LiAg4Br5 (I4/m)

This crystal was built from LiTl4F5 (I4/m) by replacing Tl by Ag, then replacing F by Br.

How was it computed?
r2SCAN: meta-GGA DFT (our DFT code), gave the structure
HSE06: hybrid DFT (our DFT code), relaxed for itself
PBEsol: plane-wave DFT (our DFT code), relaxed for itself

Computing times, on virtual CPUs of a shared Intel Xeon server
Method | k-points | One run
r2SCAN (our DFT code) | 8×8×8 | 5.5 min on 2 CPUs
PBEsol (our DFT code) | 8×8×8 | 4.2 min on 1 CPU
MS-B86bl (VASP) | 8×8×8 | not given
r2SCAN+D3(BJ)-ATM (our DFT code) | 8×8×8 | 1.7 min on 2 CPUs
r2SCANh (our DFT code) | 4×4×4 | 1.9 min on 4 CPUs
HSE06 (our DFT code) | 8×8×8 | 2.3 min on 16 CPUs
One run is the wall time to compute the 10-atom cell from scratch, at fixed geometry with those k-points, plus any analysis of its bands, orbitals and charges, which differs between methods. Semilocal runs correct the energies, forces and stresses of r2SCANh (our DFT code) for a coarse k-mesh, and a single run's time leaves them out.

The formation energy's elemental references include the Br2 molecule.

Where are the atoms?
The crystal is tetragonal (I4/m). Its primitive cell in extended XYZ format, in Å:
10
Lattice="-4.5441 4.5441 2.8696 4.5441 -4.5441 2.8696 4.5441 4.5441 -2.8696" pbc="T T T"
Li 0 0 0
Br 0 0 2.87
Br 2.654 0.851 0
Br 1.89 3.693 2.87
Br 0.851 6.434 0
Br 3.693 -1.89 2.87
Ag 5.433 1.821 0
Ag -0.889 2.723 2.87
Ag 1.821 3.656 0
Ag 2.723 0.889 2.87

Li has 6 Br at 2.79 to 2.87 Å; Ag has 6 Br at 2.85 to 2.94 Å.

What is known of its stability?
At 0 K, r2SCAN finds no imaginary vibration at the zone centre.

What does the calculation predict?
Band gap (eV): r2SCAN gives 1.62, HSE06 gives 2.32, PBEsol gives 0.86
Formation energy (eV/atom): r2SCAN gives −0.795, HSE06 gives −0.752, PBEsol gives −0.629
Volume per atom (Å³): r2SCAN gives 23.70, HSE06 gives 24.15, PBEsol gives 22.48
Bulk modulus (GPa): PBEsol gives 46
Harmonic-mean electron mass (m_e): r2SCAN gives 0.248, HSE06 gives 0.244, PBEsol gives 0.215
Shear modulus (GPa): PBEsol gives 11

In r2SCAN the gap is indirect; the valence edge is mainly Br p and Ag d; the conduction edge is mainly Ag s and Br s.